Computed properties of TaMo2Cu6Al3 (Cmmm)

This crystal was built from WRh2Al (P4/mmm) by replacing W by Ta, then replacing Rh by Cu, then replacing 66.7% of the Ta by Mo in an ordered pattern.

We optimised the atoms and lattice with plane-wave r2SCAN, keeping the symmetry. For comparison we relaxed it with the hybrid HSE06, PBEsol and the machine-learned potential MACE-MPA-0.

Computing times, on virtual CPUs of a shared AMD EPYC server
Method | k-points | One run
r2SCAN | 8×8×5 | 2.1 min on 1 CPU
PBEsol | 8×8×5 | 69 s on 1 CPU
HSE06 | 8×8×5 | 2 min on 12 CPUs
MACE-MPA-0 | n/a | under 1 s on 1 CPU
One run is the wall time to compute the 12-atom cell from scratch, at fixed geometry with those k-points, plus any analysis of its bands, orbitals and charges, which differs between methods.

HSE06 tends to make a metal's bands too wide and its moments too large, so a GGA is often nearer to measurement. The density of states is a broadened average over interpolated bands, and can be 20% or more from the value at the Fermi level itself.

data_TaMo2Cu6Al3
_symmetry_space_group_name_H-M 'Cmmm'
_symmetry_Int_Tables_number 65
_cell_length_a 3.947
_cell_length_b 11.832
_cell_length_c 6.829
_cell_angle_alpha 90
_cell_angle_beta 90
_cell_angle_gamma 90
loop_
_atom_site_label
_atom_site_fract_x
_atom_site_fract_y
_atom_site_fract_z
Al1 0 0.1651 0.5
Al2 0 0.5 0.5
Cu1 0 0.3327 0.2746
Cu2 0 0 0.2712
Mo1 0 0.1701 0
Ta1 0 0.5 0

Property | r2SCAN | HSE06 | PBEsol | MACE-MPA-0
Formation energy (eV/atom) | −0.072 | −0.030 | −0.066 | −0.065
Volume per atom (Å³) | 13.29 | 13.42 | 13.16 | 13.36
Bulk modulus (GPa) | n/a | n/a | 178 | 169
Density of states within 0.4 eV of E_F (states/eV per atom) | 0.35 | 0.28 | 0.37 | n/a
Shear modulus (GPa) | n/a | n/a | 85 | 57
Debye temperature from elasticity (K) | n/a | n/a | 438 | 363

It has no band gap in r2SCAN. It has none in HSE06 either. The force field EAM disagrees on the bulk modulus, giving 110 GPa.

At 0 K, r2SCAN finds no imaginary vibration at the zone centre. Its r2SCAN energy of mixing from TaCu2Al and MoCu2Al in the P4/mmm structure is −17 meV/atom.